Relaxed structures: Sc3InAl2N6

Biaxial strain was applied to Sc3InAl2N6 in the (001) plane. Positive strain is tensile. The atoms and the rest of the lattice relaxed, so that the only stress is the imposed one.

Sc3InAl2N6 (P4mm), -0.8% biaxial strain in the (001) plane, relaxed in PBE:
{"group": "P4mm", "cell": {"a": 3.128, "c": 13.256}, "sites": [["Al", "1a", 0, 0, 0.3284], ["Al", "1b", 0.5, 0.5, 0.8371], ["In", "1b", 0.5, 0.5, 0.4971], ["N", "1a", 0, 0, 0.1703], ["N", "1a", 0, 0, 0.4877], ["N", "1a", 0, 0, 0.8354], ["N", "1b", 0.5, 0.5, 0.3283], ["N", "1b", 0.5, 0.5, 0.6816], ["N", "1b", 0.5, 0.5, 0.9921], ["Sc", "1a", 0, 0, 0.6764], ["Sc", "1a", 0, 0, 0.9965], ["Sc", "1b", 0.5, 0.5, 0.1691]]}

Sc3InAl2N6 (P4mm), +0.8% biaxial strain in the (001) plane, relaxed in PBE:
{"group": "P4mm", "cell": {"a": 3.179, "c": 13.089}, "sites": [["Al", "1a", 0, 0, 0.3286], ["Al", "1b", 0.5, 0.5, 0.8367], ["In", "1b", 0.5, 0.5, 0.4976], ["N", "1a", 0, 0, 0.171], ["N", "1a", 0, 0, 0.488], ["N", "1a", 0, 0, 0.8349], ["N", "1b", 0.5, 0.5, 0.3289], ["N", "1b", 0.5, 0.5, 0.6813], ["N", "1b", 0.5, 0.5, 0.9919], ["Sc", "1a", 0, 0, 0.6753], ["Sc", "1a", 0, 0, 0.9965], ["Sc", "1b", 0.5, 0.5, 0.1692]]}

Sc3InAl2N6 (P4mm), +1.6% biaxial strain in the (001) plane, relaxed in PBE:
{"group": "P4mm", "cell": {"a": 3.204, "c": 13.011}, "sites": [["Al", "1a", 0, 0, 0.3288], ["Al", "1b", 0.5, 0.5, 0.8365], ["In", "1b", 0.5, 0.5, 0.4979], ["N", "1a", 0, 0, 0.1713], ["N", "1a", 0, 0, 0.4881], ["N", "1a", 0, 0, 0.8347], ["N", "1b", 0.5, 0.5, 0.3292], ["N", "1b", 0.5, 0.5, 0.6812], ["N", "1b", 0.5, 0.5, 0.9918], ["Sc", "1a", 0, 0, 0.6748], ["Sc", "1a", 0, 0, 0.9965], ["Sc", "1b", 0.5, 0.5, 0.1692]]}

Sc3InAl2N6 (P4mm), +1.6% biaxial strain in the (001) plane, other dimensions held, relaxed in PBE:
{"group": "P4mm", "cell": {"a": 3.204, "c": 13.171}, "sites": [["Al", "1a", 0, 0, 0.3284], ["Al", "1b", 0.5, 0.5, 0.8369], ["In", "1b", 0.5, 0.5, 0.497], ["N", "1a", 0, 0, 0.1711], ["N", "1a", 0, 0, 0.4873], ["N", "1a", 0, 0, 0.8352], ["N", "1b", 0.5, 0.5, 0.3286], ["N", "1b", 0.5, 0.5, 0.6818], ["N", "1b", 0.5, 0.5, 0.9916], ["Sc", "1a", 0, 0, 0.6763], ["Sc", "1a", 0, 0, 0.9963], ["Sc", "1b", 0.5, 0.5, 0.1695]]}
